Relaxed structures: Mg3CuO4

Biaxial strain was applied to Mg3CuO4 in the (001) plane. Positive strain is tensile. The atoms and the rest of the lattice relaxed, so that the only stress is the imposed one.

Mg3CuO4 (Pm-3m), -1% biaxial strain in the (001) plane, relaxed in r2SCAN (VASP):
{"group": "P4/mmm", "cell": {"a": 4.15, "c": 4.225}, "sites": [["Cu", "1b", 0, 0, 0.5], ["Mg", "1d", 0.5, 0.5, 0.5], ["Mg", "2f", 0, 0.5, 0], ["O", "1a", 0, 0, 0], ["O", "1c", 0.5, 0.5, 0], ["O", "2e", 0, 0.5, 0.5]]}

Mg3CuO4 (Pm-3m), -1% biaxial strain in the (001) plane, relaxed in PBEsol (GPAW):
{"group": "P4/mmm", "cell": {"a": 4.165, "c": 4.24}, "sites": [["Cu", "1b", 0, 0, 0.5], ["Mg", "1d", 0.5, 0.5, 0.5], ["Mg", "2f", 0, 0.5, 0], ["O", "1a", 0, 0, 0], ["O", "1c", 0.5, 0.5, 0], ["O", "2e", 0, 0.5, 0.5]]}

Mg3CuO4 (Pm-3m), -0.5% biaxial strain in the (001) plane, relaxed in r2SCAN (VASP):
{"group": "P4/mmm", "cell": {"a": 4.171, "c": 4.209}, "sites": [["Cu", "1b", 0, 0, 0.5], ["Mg", "1d", 0.5, 0.5, 0.5], ["Mg", "2f", 0, 0.5, 0], ["O", "1a", 0, 0, 0], ["O", "1c", 0.5, 0.5, 0], ["O", "2e", 0, 0.5, 0.5]]}

Mg3CuO4 (Pm-3m), -0.5% biaxial strain in the (001) plane, relaxed in PBEsol (GPAW):
{"group": "P4/mmm", "cell": {"a": 4.186, "c": 4.223}, "sites": [["Cu", "1b", 0, 0, 0.5], ["Mg", "1d", 0.5, 0.5, 0.5], ["Mg", "2f", 0, 0.5, 0], ["O", "1a", 0, 0, 0], ["O", "1c", 0.5, 0.5, 0], ["O", "2e", 0, 0.5, 0.5]]}

Mg3CuO4 (Pm-3m), +0.5% biaxial strain in the (001) plane, relaxed in r2SCAN (VASP):
{"group": "P4/mmm", "cell": {"a": 4.213, "c": 4.177}, "sites": [["Cu", "1b", 0, 0, 0.5], ["Mg", "1d", 0.5, 0.5, 0.5], ["Mg", "2f", 0, 0.5, 0], ["O", "1a", 0, 0, 0], ["O", "1c", 0.5, 0.5, 0], ["O", "2e", 0, 0.5, 0.5]]}

Mg3CuO4 (Pm-3m), +0.5% biaxial strain in the (001) plane, relaxed in PBEsol (GPAW):
{"group": "P4/mmm", "cell": {"a": 4.228, "c": 4.192}, "sites": [["Cu", "1b", 0, 0, 0.5], ["Mg", "1d", 0.5, 0.5, 0.5], ["Mg", "2f", 0, 0.5, 0], ["O", "1a", 0, 0, 0], ["O", "1c", 0.5, 0.5, 0], ["O", "2e", 0, 0.5, 0.5]]}

Mg3CuO4 (Pm-3m), +1% biaxial strain in the (001) plane, relaxed in r2SCAN (VASP):
{"group": "P4/mmm", "cell": {"a": 4.234, "c": 4.162}, "sites": [["Cu", "1b", 0, 0, 0.5], ["Mg", "1d", 0.5, 0.5, 0.5], ["Mg", "2f", 0, 0.5, 0], ["O", "1a", 0, 0, 0], ["O", "1c", 0.5, 0.5, 0], ["O", "2e", 0, 0.5, 0.5]]}

Mg3CuO4 (Pm-3m), +1% biaxial strain in the (001) plane, relaxed in PBEsol (GPAW):
{"group": "P4/mmm", "cell": {"a": 4.249, "c": 4.178}, "sites": [["Cu", "1b", 0, 0, 0.5], ["Mg", "1d", 0.5, 0.5, 0.5], ["Mg", "2f", 0, 0.5, 0], ["O", "1a", 0, 0, 0], ["O", "1c", 0.5, 0.5, 0], ["O", "2e", 0, 0.5, 0.5]]}

Mg3CuO4 (Pm-3m), +1% biaxial strain in the (001) plane, other dimensions held, relaxed in r2SCAN (VASP):
{"group": "P4/mmm", "cell": {"a": 4.234, "c": 4.192}, "sites": [["Cu", "1b", 0, 0, 0.5], ["Mg", "1d", 0.5, 0.5, 0.5], ["Mg", "2f", 0, 0.5, 0], ["O", "1a", 0, 0, 0], ["O", "1c", 0.5, 0.5, 0], ["O", "2e", 0, 0.5, 0.5]]}

Mg3CuO4 (Pm-3m), +1% biaxial strain in the (001) plane, other dimensions held, relaxed in PBEsol (GPAW):
{"group": "P4/mmm", "cell": {"a": 4.249, "c": 4.207}, "sites": [["Cu", "1b", 0, 0, 0.5], ["Mg", "1d", 0.5, 0.5, 0.5], ["Mg", "2f", 0, 0.5, 0], ["O", "1a", 0, 0, 0], ["O", "1c", 0.5, 0.5, 0], ["O", "2e", 0, 0.5, 0.5]]}
